Relaxed structures: ZrSiO4

In ZrSiO4, one Si atom in 4 was replaced by Be, C or Ag. All runs used one cell of 24 atoms, in which the atoms and the lattice relaxed.

Be substituting for Si in ZrSiO4 (I41/a), 1 in 4, spin-polarized, relaxed in HSE06 (VASP):
24
Lattice="-2.3716 -2.3989 -5.2336 2.3716 2.3989 -5.2336 4.6763 -4.7311 0" pbc="T T T"
O 3.584 -3.094 -9.653
O 1.143 -1.638 -9.645
Zr -0.017 -2.382 -7.845
Si 2.355 0.017 -7.821
O 3.033 -3.459 -7.058
O 1.657 -1.239 -7.009
O 5.304 -3.545 -6.101
O 4.082 -1.152 -6.101
O 0.751 -3.49 -6.016
O -0.785 -1.275 -6.016
Si 4.629 -4.776 -5.234
Si 0.014 -4.72 -5.234
Zr 2.383 -2.294 -5.155
Zr 2.327 2.327 -5.155
O 3.43 -4.003 -4.419
O 1.195 -0.728 -4.411
O 1.19 -3.11 -3.431
O 5.943 -3.104 -3.425
O -1.223 -1.654 -3.431
O 3.443 -1.594 -3.425
Zr 2.321 -4.748 -2.682
Be 4.693 -2.349 -2.739
O 3.981 -3.638 -1.825
O 0.681 -1.126 -1.776

Be substituting for Si in ZrSiO4 (I41/a), 1 in 4, spin-polarized, relaxed in PBEsol (VASP):
24
Lattice="-2.3689 -2.3712 -5.2086 2.3689 2.3712 -5.2086 4.7365 -4.7412 0" pbc="T T T"
O 3.615 -3.108 -9.603
O 1.161 -1.63 -9.59
Be 2.368 -4.741 -7.812
Zr 4.737 -2.37 -7.801
O 3.116 -3.477 -6.997
O 1.638 -1.231 -6.985
O 0.752 -3.485 -6.022
O 5.455 -3.537 -6.036
O -0.753 -1.257 -6.022
O 4.019 -1.204 -6.036
Si 4.711 -4.76 -5.21
Si 0.025 -4.723 -5.21
Zr 2.405 -2.362 -5.206
Zr 7.069 -2.379 -5.206
O 3.49 -4.004 -4.394
O 1.207 -0.741 -4.381
O 1.237 -3.108 -3.43
O 5.994 -3.118 -3.421
O -1.238 -1.634 -3.43
O 3.48 -1.623 -3.421
Si 0 -2.371 -2.611
Zr 2.369 0 -2.618
O 3.989 -3.635 -1.789
O 0.731 -1.14 -1.776

Be substituting for Si in ZrSiO4 (I41/a), 1 in 4, spin-polarized, relaxed in r2SCAN (VASP):
24
Lattice="-2.3742 -2.4015 -5.2486 2.3742 2.4015 -5.2486 4.6887 -4.7434 0" pbc="T T T"
O 3.591 -3.101 -9.687
O 1.148 -1.642 -9.675
Si 2.359 0.015 -7.855
O 3.046 -3.46 -7.076
O 1.655 -1.234 -7.034
O 5.331 -3.555 -6.109
O 4.076 -1.158 -6.109
O 0.749 -3.497 -6.037
O -0.778 -1.276 -6.037
Si 4.643 -4.785 -5.25
Si 0.016 -4.731 -5.25
Zr 2.391 -2.315 -5.188
Zr 2.327 2.345 -5.188
O 3.442 -4.014 -4.438
O 1.197 -0.729 -4.427
O 1.196 -3.116 -3.444
O 5.954 -3.106 -3.427
O -1.226 -1.657 -3.444
O 3.453 -1.607 -3.427
Zr 2.329 -4.758 -2.675
Be 4.704 -2.357 -2.703
Zr 2.359 0.015 -2.625
O 3.987 -3.655 -1.827
O 0.69 -1.138 -1.786

C substituting for Si in ZrSiO4 (I41/a), 1 in 4, relaxed in HSE06 (VASP):
24
Lattice="-2.3318 -2.3267 -5.2383 2.3318 2.3267 -5.2383 4.6657 -4.6555 0" pbc="T T T"
O 3.566 -3.016 -9.678
O 1.079 -1.604 -9.652
Si 2.332 -0.001 -7.855
Zr 0.001 -2.327 -7.833
O 3.014 -3.648 -7.108
O 1.625 -1.227 -7.04
O 5.392 -3.419 -6.067
O 3.938 -1.238 -6.067
O 0.687 -3.414 -6.032
O -0.686 -1.241 -6.032
Zr 2.329 -6.916 -5.25
Zr 2.338 -2.394 -5.25
Si 0.025 0.005 -5.233
Si 4.64 -0.006 -5.233
O 3.433 -3.967 -4.44
O 1.254 -0.724 -4.414
O 1.23 -3.036 -3.433
O 5.665 -3.007 -3.366
O -1.229 -1.618 -3.433
O 3.665 -1.65 -3.366
Zr 2.333 -4.655 -2.643
C 4.665 -2.328 -2.625
O 3.984 -3.335 -1.87
O 0.708 -1.1 -1.802

C substituting for Si in ZrSiO4 (I41/a), 1 in 4, relaxed in PBEsol (VASP):
24
Lattice="-2.3362 -2.3311 -5.2267 2.3362 2.3311 -5.2267 4.6742 -4.6641 0" pbc="T T T"
O 3.576 -3.029 -9.648
O 1.077 -1.598 -9.623
Zr 0 -2.332 -7.816
Si 2.337 0 -7.836
O 3.031 -3.657 -7.088
O 1.62 -1.231 -7.014
O 5.409 -3.422 -6.061
O 3.938 -1.243 -6.061
O 0.697 -3.417 -6.027
O -0.696 -1.246 -6.027
Zr 2.331 -6.93 -5.238
Zr 2.344 -2.397 -5.238
Si 0.025 0.004 -5.221
Si 4.648 -0.005 -5.221
O 3.436 -3.968 -4.421
O 1.26 -0.734 -4.396
O 1.235 -3.049 -3.434
O 5.673 -3.023 -3.367
O -1.234 -1.614 -3.434
O 3.675 -1.642 -3.367
Zr 2.338 -4.664 -2.636
C 4.674 -2.333 -2.621
O 3.98 -3.339 -1.861
O 0.717 -1.101 -1.787

C substituting for Si in ZrSiO4 (I41/a), 1 in 4, relaxed in r2SCAN (VASP):
24
Lattice="-2.3381 -2.3336 -5.2594 2.3381 2.3336 -5.2594 4.6771 -4.6682 0" pbc="T T T"
O 3.571 -3.025 -9.716
O 1.084 -1.609 -9.693
Zr 0 -2.334 -7.865
Si 2.338 0 -7.886
O 3.025 -3.655 -7.136
O 1.63 -1.229 -7.07
O 0.69 -3.427 -6.057
O 5.404 -3.43 -6.089
O -0.69 -1.241 -6.057
O 3.95 -1.238 -6.089
Zr 2.333 -6.937 -5.27
Zr 2.344 -2.398 -5.27
Si 0.024 0.004 -5.255
Si 4.653 -0.005 -5.255
O 3.445 -3.977 -4.457
O 1.255 -0.725 -4.434
O 1.232 -3.043 -3.446
O 5.682 -3.017 -3.38
O 3.671 -1.652 -3.38
O -1.231 -1.625 -3.446
Zr 2.339 -4.668 -2.653
C 4.677 -2.334 -2.636
O 3.991 -3.347 -1.876
O 0.708 -1.105 -1.81

Ag substituting for Si in ZrSiO4 (I41/a), 1 in 4, spin-polarized, relaxed in HSE06 (VASP):
24
Lattice="-2.4066 -2.4899 -5.2363 2.4066 2.4899 -5.2363 4.6812 -4.8481 0" pbc="T T T"
O 3.596 -3.224 -9.73
O 1.167 -1.68 -9.66
Si 2.374 0.033 -7.83
Ag 2.308 -4.881 -7.349
O 3.091 -3.184 -7.085
O 1.547 -1.175 -7.021
O 0.806 -3.757 -6.09
O 5.437 -3.617 -6.053
O -0.872 -1.157 -6.09
O 3.991 -1.165 -6.053
Si 4.669 -4.815 -5.246
Zr 2.391 -2.316 -5.212
Si 4.76 0.033 -5.246
Zr 2.356 2.382 -5.212
O 3.426 -4.048 -4.493
O 1.173 -0.744 -4.424
O 1.155 -3.21 -3.475
O 6.056 -3.214 -3.456
O -1.221 -1.704 -3.475
O 3.373 -1.568 -3.456
Zr 2.308 -4.881 -2.744
Zr 2.374 0.033 -2.637
O 3.931 -4.088 -1.849
O 0.794 -1.249 -1.785

Ag substituting for Si in ZrSiO4 (I41/a), 1 in 4, spin-polarized, relaxed in PBEsol (VASP):
24
Lattice="-2.4124 -2.4949 -5.2145 2.4124 2.4949 -5.2145 4.6968 -4.8619 0" pbc="T T T"
O 3.614 -3.242 -9.682
O 1.177 -1.681 -9.608
Si 2.38 0.032 -7.788
Ag 2.316 -4.894 -7.322
O 3.095 -3.177 -7.05
O 1.539 -1.18 -6.977
O 0.814 -3.759 -6.066
O 5.46 -3.626 -6.05
O -0.878 -1.167 -6.066
O 3.998 -1.172 -6.05
Si 4.682 -4.822 -5.223
Zr 2.391 -2.323 -5.182
Si 4.775 0.024 -5.223
Zr 2.369 2.387 -5.182
O 3.431 -4.051 -4.467
O 1.171 -0.75 -4.393
O 1.159 -3.222 -3.47
O 6.075 -3.239 -3.462
O -1.223 -1.703 -3.47
O 3.383 -1.559 -3.462
Zr 2.316 -4.894 -2.723
Zr 2.38 0.032 -2.634
O 3.95 -4.116 -1.835
O 0.809 -1.251 -1.762

Ag substituting for Si in ZrSiO4 (I41/a), 1 in 4, spin-polarized, relaxed in r2SCAN (VASP):
24
Lattice="-2.4136 -2.4979 -5.2531 2.4136 2.4979 -5.2531 4.7017 -4.8703 0" pbc="T T T"
O 3.611 -3.243 -9.758
O 1.183 -1.69 -9.694
Si 2.382 0.031 -7.857
Ag 2.319 -4.902 -7.378
O 3.102 -3.184 -7.103
O 1.555 -1.177 -7.046
O 0.808 -3.775 -6.105
O 5.456 -3.636 -6.073
O -0.871 -1.158 -6.105
O 4.01 -1.171 -6.073
Si 4.684 -4.83 -5.26
Si 4.782 0.023 -5.26
Zr 2.399 -2.322 -5.226
Zr 2.366 2.384 -5.226
O 3.442 -4.063 -4.505
O 1.168 -0.745 -4.441
O 1.159 -3.22 -3.487
O 6.085 -3.24 -3.476
O -1.222 -1.713 -3.487
O 3.381 -1.568 -3.476
Zr 2.319 -4.902 -2.75
Zr 2.382 0.031 -2.648
O 3.95 -4.121 -1.85
O 0.796 -1.258 -1.792
